Relaxed structures: IrO2

Films of IrO2 with (100) faces were cut to different thicknesses. Each has the bulk's composition, and bare surfaces. The in-plane lattice was held at the bulk's, and all atoms relaxed.

The (100) surface of IrO2 (P42/mnm), 4.5 Å film, relaxed in PBE (VASP):
6
Lattice="4.5406 0 0 0 3.1894 0 0 0 17.0093" pbc="T T F"
O 3.103 0 6.449
Ir 2.417 1.595 7.378
O 1.291 0 8.035
O 3.561 1.595 8.975
Ir 0.146 0 9.632
O 0.833 1.595 10.561

The (100) surface of IrO2 (P42/mnm), 6.8 Å film, relaxed in PBE (VASP):
9
Lattice="4.5406 0 0 0 3.1894 0 0 0 19.2799" pbc="T T F"
O 2.783 0 6.345
Ir 2.265 1.595 7.371
O 1.439 0 8.298
O 3.817 1.595 8.601
Ir 0 0 9.64
O 0.724 1.595 10.679
O 3.102 0 10.982
Ir 2.276 1.595 11.909
O 1.757 0 12.935

The (100) surface of IrO2 (P42/mnm), 9.1 Å film, relaxed in PBE (VASP):
12
Lattice="4.5406 0 0 0 3.1894 0 0 0 21.5504" pbc="T T F"
O 2.839 0 6.37
Ir 2.306 1.595 7.389
O 1.469 0 8.298
O 3.89 1.595 8.596
Ir 0.043 0 9.643
O 0.804 1.595 10.628
O 3.075 0 10.922
Ir 2.314 1.595 11.907
O 1.62 0 12.955
O 3.739 1.595 13.252
Ir 0.036 0 14.162
O 0.569 1.595 15.181

The (100) surface of IrO2 (P42/mnm), 11.4 Å film, relaxed in PBE (VASP):
15
Lattice="4.5406 0 0 0 3.1894 0 0 0 23.821" pbc="T T F"
O 2.905 0 6.383
Ir 2.278 1.595 7.334
O 1.294 0 8.138
O 3.58 1.595 8.848
Ir 0.005 0 9.622
O 0.916 1.595 10.465
O 3.175 0 11.075
Ir 2.27 1.595 11.91
O 1.366 0 12.746
O 3.624 1.595 13.356
Ir 4.536 0 14.199
O 0.961 1.595 14.973
O 3.246 0 15.683
Ir 2.263 1.595 16.487
O 1.636 0 17.438
